LaAgZnGa2 (I-4m2)

LaAgZnGa2 was built from LaCuZnGa2 (I-4m2) by replacing Cu by Ag.

We optimised the atoms and lattice with plane-wave r2SCAN, keeping the symmetry. For comparison we relaxed it with the hybrid HSE06.

Computing times, on virtual CPUs of a shared AMD EPYC server
Method | k-points | One run
r2SCAN | 10×10×10 | 89 s on 1 CPU
r2SCAN+D3(BJ)-ATM | 10×10×10 | 61 s on 1 CPU
HSE06 | 8×8×8 | 1.8 min on 6 CPUs
HSE12+SOC | 8×8×8 | 5.2 min on 16 CPUs
One run is the wall time to compute the 5-atom cell from scratch, at fixed geometry with those k-points, plus any analysis of its bands, orbitals and charges, which differs between methods.

The plasma energy is the unscreened one, from the bands' slopes on the Fermi surface, which was sampled on a fine grid of its own, and not on the k-mesh. It is not the plasmon's energy, which is shifted by transitions between bands. Among metals that have been measured, Drude fits to optical data mostly come within 10% of such values for simple and noble metals. They are up to about 40% lower for transition metals and their compounds, and lower still for strongly correlated ones. The mean over directions is a root mean square. The resistivity is only the part that phonons cause in a perfect, ordered crystal, by the Boltzmann equation with harmonic phonons and no thermal expansion. In tests, half of 74 compounds measured 1.1 to 2 times r2SCAN's value, or 1.2 to 2.1 times PBEsol's, in part from their defects. A quarter measured more, carbides often several times as much, and a few about a third less than was computed. The mean over directions is the inverse of the mean conductivity, and is near a polycrystal's value. HSE06 tends to make a metal's bands too wide and its moments too large, so a GGA is often nearer to measurement.

data_LaAgZnGa2
_symmetry_space_group_name_H-M 'I-4m2'
_symmetry_Int_Tables_number 119
_cell_length_a 4.373
_cell_length_b 4.373
_cell_length_c 10.62
_cell_angle_alpha 90
_cell_angle_beta 90
_cell_angle_gamma 90
loop_
_atom_site_label
_atom_site_fract_x
_atom_site_fract_y
_atom_site_fract_z
Ag1 0.5 0 0.25
Zn1 0 0.5 0.25
Ga1 0 0 0.3831
La1 0 0 0

At 0 K, r2SCAN finds no imaginary vibration in a supercell of 135 atoms.

Property | Method and value
Formation energy (eV/atom) | r2SCAN gives −0.526, HSE06 gives −0.531
Volume per atom (Å³) | r2SCAN gives 20.31, HSE06 gives 20.63
Resistivity from phonons at 300 K (mean over directions), in μΩ cm | r2SCAN gives 15.0
Drude plasma energy (mean over directions), in eV | r2SCAN gives 5.47

It has no band gap in r2SCAN. It has none in HSE06 or HSE12+SOC either.